Ca2UCdO6 (Fm-3m)

This crystal was built from Ba2UCdO6 (Fm-3m) by replacing Ba by Ca.

Structure relaxed by HSE06 in our DFT code. Relaxed separately: r2SCAN (our DFT code) and the machine-learned potential MACE-MPA-0.

Computing times, on virtual CPUs of a shared AMD EPYC server
Method | k-points | One run
HSE06 (our DFT code) | 4×4×4 | 76 s on 2 CPUs
HSE06 (VASP) | 3×3×3 | not given
r2SCAN (our DFT code) | 5×5×5 | 9.6 s on 1 CPU
SCAN+rVV10 (VASP) | 5×5×5 | not given
mBJ (VASP) | 5×5×5 | not given
PBE0-1/3 (VASP) | 3×3×3 | not given
MACE-MPA-0 | n/a | 1.2 s on 1 CPU
One run is the wall time to compute the 10-atom cell from scratch, at fixed geometry with those k-points, plus any analysis of its bands, orbitals and charges, which differs between methods. Semilocal runs correct the energies, forces and stresses of HSE06 (our DFT code) and HSE06 (VASP) for a coarse k-mesh, and a single run's time leaves them out.

A machine-learned potential finds that this structure, once disturbed, distorts and gains at least 290 meV per atom. Spin-orbit coupling is left out of the properties listed below, though it is strong in a 5f shell. Spin-orbit coupling splits 5f bands by about 1 eV, so the gaps, masses and densities of states of a method without it are rough.

Band gap (eV): HSE06 gives 3.60, r2SCAN gives 1.90
Formation energy (eV/atom): HSE06 gives −2.545, r2SCAN gives −2.660, MACE-MPA-0 gives −2.631
Volume per atom (Å³): HSE06 gives 15.06, r2SCAN gives 15.13, MACE-MPA-0 gives 15.64
Highest TO phonon at Γ (cm⁻¹): MACE-MPA-0 gives 771

In HSE06 the gap is nearly direct; the conduction edge is mainly U f. PBE0-1/3 typically makes a semiconductor's gap 1.1 eV too wide. The hybrid PBE0-1/3 in the program VASP disagrees on the band gap, giving 5.28 eV.

At 0 K, PBEsol in our DFT code finds it unstable, with imaginary vibration at the zone centre (down to 246i cm⁻¹).

The crystal is cubic (Fm-3m). Its primitive cell in extended XYZ format, in Å:
10
Lattice="0 4.2225 4.2225 4.2225 0 4.2225 4.2225 4.2225 0" pbc="T T T"
O 4.223 4.223 6.409
O 4.223 2.036 4.223
O 2.036 4.223 4.223
O 4.223 4.223 2.036
O 4.223 6.409 4.223
O 6.409 4.223 4.223
Cd 4.223 4.223 4.223
Ca 6.334 6.334 6.334
Ca 2.111 2.111 2.111
U 0 0 0